Relaxed structures: CdAl2S4

In CdAl2S4, one Al atom in 10 (site 2 of 2) was replaced by Si, Zn or Ge. All runs used one cell of 35 atoms, in which the atoms and the lattice relaxed.

CdAl2S4 (I-4), relaxed in r2SCAN (VASP):
{"group": "I-4", "cell": {"a": 5.597, "c": 10.153}, "sites": [["Al", "2b", 0, 0, 0.5], ["Al", "2c", 0, 0.5, 0.25], ["Cd", "2a", 0, 0, 0], ["S", "8g", 0.2197, 0.7643, 0.3658]]}

Si substituting for Al (site 2 of 2) in CdAl2S4 (I-4), 1 in 10, relaxed in r2SCAN (VASP):
{"group": "I-4", "cell": {"a": 12.697, "c": 9.926}, "sites": [["Al", "2c", 0, 0.5, 0.25], ["Al", "8g", 0.097, 0.7995, 0.748], ["Al", "8g", 0.1018, 0.2985, 0.0013], ["Cd", "2a", 0, 0, 0], ["Cd", "8g", 0.1033, 0.3055, 0.4981], ["S", "8g", 0.0307, 0.6517, 0.1386], ["S", "8g", 0.0504, 0.1646, 0.8649], ["S", "8g", 0.0511, 0.1308, 0.3736], ["S", "8g", 0.0654, 0.6516, 0.6311], ["S", "8g", 0.2342, 0.2461, 0.1378], ["Si", "2b", 0, 0, 0.5]]}

Si substituting for Al (site 2 of 2) in CdAl2S4 (I-4), 1 in 10, relaxed in PBEsol (VASP):
{"group": "I-4", "cell": {"a": 12.529, "c": 9.916}, "sites": [["Al", "2c", 0, 0.5, 0.25], ["Al", "8g", 0.097, 0.7993, 0.7483], ["Al", "8g", 0.1017, 0.2985, 0.0014], ["Cd", "2a", 0, 0, 0], ["Cd", "8g", 0.1032, 0.3054, 0.4985], ["S", "8g", 0.0333, 0.6551, 0.141], ["S", "8g", 0.0482, 0.1331, 0.3716], ["S", "8g", 0.0537, 0.1622, 0.8627], ["S", "8g", 0.0631, 0.6479, 0.6337], ["S", "8g", 0.2366, 0.2495, 0.14], ["Si", "2b", 0, 0, 0.5]]}

Zn substituting for Al (site 2 of 2) in CdAl2S4 (I-4), 1 in 10, spin-polarized, relaxed in r2SCAN (VASP):
{"group": "I-4", "cell": {"a": 12.541, "c": 10.149}, "sites": [["Al", "2c", 0, 0.5, 0.25], ["Al", "8g", 0.1015, 0.7996, 0.7507], ["Al", "8g", 0.1015, 0.2994, 0.9988], ["Cd", "2a", 0, 0, 0], ["Cd", "8g", 0.0991, 0.3007, 0.4966], ["S", "8g", 0.0329, 0.6498, 0.1341], ["S", "8g", 0.0487, 0.165, 0.8657], ["S", "8g", 0.0519, 0.1388, 0.3625], ["S", "8g", 0.0649, 0.6505, 0.6342], ["S", "8g", 0.2373, 0.2499, 0.1318], ["Zn", "2b", 0, 0, 0.5]]}

Zn substituting for Al (site 2 of 2) in CdAl2S4 (I-4), 1 in 10, spin-polarized, relaxed in PBEsol (VASP):
{"group": "I-4", "cell": {"a": 12.373, "c": 10.128}, "sites": [["Al", "2d", 0, 0.5, 0.75], ["Al", "8g", 0.1013, 0.7999, 0.2498], ["Al", "8g", 0.1016, 0.2993, 0.0011], ["Cd", "2a", 0, 0, 0], ["Cd", "8g", 0.099, 0.3004, 0.5034], ["S", "8g", 0.0352, 0.6534, 0.8634], ["S", "8g", 0.048, 0.1404, 0.6393], ["S", "8g", 0.0523, 0.1625, 0.1367], ["S", "8g", 0.0624, 0.6471, 0.3637], ["S", "8g", 0.2395, 0.2532, 0.8656], ["Zn", "2b", 0, 0, 0.5]]}

Ge substituting for Al (site 2 of 2) in CdAl2S4 (I-4), 1 in 10, spin-polarized, relaxed in r2SCAN (VASP):
{"group": "I-4", "cell": {"a": 12.553, "c": 10.203}, "sites": [["Al", "2c", 0, 0.5, 0.25], ["Al", "8g", 0.1014, 0.3002, 0.9991], ["Al", "8g", 0.1024, 0.7985, 0.7534], ["Cd", "2a", 0, 0, 0], ["Cd", "8g", 0.0989, 0.3017, 0.497], ["Ge", "2b", 0, 0, 0.5], ["S", "8g", 0.0326, 0.649, 0.1335], ["S", "8g", 0.0477, 0.1658, 0.8671], ["S", "8g", 0.0502, 0.1423, 0.3547], ["S", "8g", 0.0651, 0.6518, 0.6342], ["S", "8g", 0.238, 0.2508, 0.1306]]}

Ge substituting for Al (site 2 of 2) in CdAl2S4 (I-4), 1 in 10, spin-polarized, relaxed in PBEsol (VASP):
{"group": "I-4", "cell": {"a": 12.394, "c": 10.19}, "sites": [["Al", "2d", 0, 0.5, 0.75], ["Al", "8g", 0.1014, 0.3001, 0.0007], ["Al", "8g", 0.1024, 0.7984, 0.2467], ["Cd", "2a", 0, 0, 0], ["Cd", "8g", 0.0989, 0.3014, 0.5034], ["Ge", "2b", 0, 0, 0.5], ["S", "8g", 0.0348, 0.6525, 0.864], ["S", "8g", 0.047, 0.1439, 0.647], ["S", "8g", 0.0509, 0.1635, 0.1351], ["S", "8g", 0.0628, 0.6485, 0.3641], ["S", "8g", 0.2404, 0.2541, 0.8671]]}
